Relaxed structures: FeCo3N

In FeCo3N, a fraction x of the Fe atoms was replaced by In. Every composition used one cell of 15 atoms with 3 of these sites, and the atoms and the lattice relaxed.

FeCo3N (R-3m), spin-polarized, relaxed in r2SCAN (VASP):
{"group": "R-3m", "cell": {"a": 5.261, "c": 6.446}, "sites": [["Co", "9e", 0, 0.5, 0], ["Fe", "3a", 0, 0, 0], ["N", "3b", 0, 0, 0.5]]}

FeCo3N (started in R-3m), spin-polarized, relaxed in PBEsol (VASP):
{"group": "Pm-3m", "cell": {"a": 3.685}, "sites": [["Co", "3c", 0, 0.5, 0.5], ["Fe", "1a", 0, 0, 0], ["N", "1b", 0.5, 0.5, 0.5]]}

InFe2Co9N3 (P-3m1), spin-polarized, relaxed in PBEsol (VASP):
{"group": "P-3m1", "cell": {"a": 5.271, "c": 6.414}, "sites": [["Co", "3e", 0, 0.5, 0], ["Co", "6i", 0.1728, 0.3457, 0.654], ["Fe", "2d", "1/3", "2/3", 0.3324], ["In", "1a", 0, 0, 0], ["N", "1b", 0, 0, 0.5], ["N", "2d", "1/3", "2/3", 0.8331]]}

In2FeCo9N3 (P-3m1), spin-polarized, relaxed in PBEsol (VASP):
{"group": "P-3m1", "cell": {"a": 5.316, "c": 6.485}, "sites": [["Co", "3e", 0, 0.5, 0], ["Co", "6i", 0.161, 0.322, 0.6799], ["Fe", "1a", 0, 0, 0], ["In", "2d", "1/3", "2/3", 0.3396], ["N", "1b", 0, 0, 0.5], ["N", "2d", "1/3", "2/3", 0.8343]]}

InCo3N (Pm-3m), spin-polarized, relaxed in r2SCAN (VASP):
{"group": "Pm-3m", "cell": {"a": 3.826}, "sites": [["Co", "3c", 0, 0.5, 0.5], ["In", "1a", 0, 0, 0], ["N", "1b", 0.5, 0.5, 0.5]]}
